Relaxed structures: SnSi7C8

In SnSi7C8, every Sn atom was replaced by Ge, Zr or Pb. Each began in the structure of SnSi7C8, and the atoms and the lattice relaxed within its symmetry.

ZrSi7C8 (P3m1), unstable to distortion according to a learned potential, relaxed in r2SCAN:
{"group": "P3m1", "cell": {"a": 3.133, "c": 20.782}, "sites": [["C", "1a", 0, 0, 0.0024], ["C", "1a", 0, 0, 0.244], ["C", "1a", 0, 0, 0.4851], ["C", "1a", 0, 0, 0.7606], ["C", "1b", "1/3", "2/3", 0.1228], ["C", "1b", "1/3", "2/3", 0.642], ["C", "1c", "2/3", "1/3", 0.3643], ["C", "1c", "2/3", "1/3", 0.8812], ["Si", "1a", 0, 0, 0.0937], ["Si", "1a", 0, 0, 0.3354], ["Si", "1a", 0, 0, 0.852], ["Si", "1b", "1/3", "2/3", 0.2145], ["Si", "1b", "1/3", "2/3", 0.731], ["Si", "1c", "2/3", "1/3", 0.4564], ["Si", "1c", "2/3", "1/3", 0.9728], ["Zr", "1a", 0, 0, 0.5937]]}

ZrSi7C8 (P3m1), unstable to distortion according to a learned potential, relaxed in PBEsol:
{"group": "P3m1", "cell": {"a": 3.129, "c": 20.757}, "sites": [["C", "1a", 0, 0, 0.0023], ["C", "1a", 0, 0, 0.2441], ["C", "1a", 0, 0, 0.4853], ["C", "1a", 0, 0, 0.7604], ["C", "1b", "1/3", "2/3", 0.1229], ["C", "1b", "1/3", "2/3", 0.6417], ["C", "1c", "2/3", "1/3", 0.3644], ["C", "1c", "2/3", "1/3", 0.8811], ["Si", "1a", 0, 0, 0.0938], ["Si", "1a", 0, 0, 0.3357], ["Si", "1a", 0, 0, 0.8519], ["Si", "1b", "1/3", "2/3", 0.2146], ["Si", "1b", "1/3", "2/3", 0.7309], ["Si", "1c", "2/3", "1/3", 0.4567], ["Si", "1c", "2/3", "1/3", 0.9728], ["Zr", "1a", 0, 0, 0.5933]]}
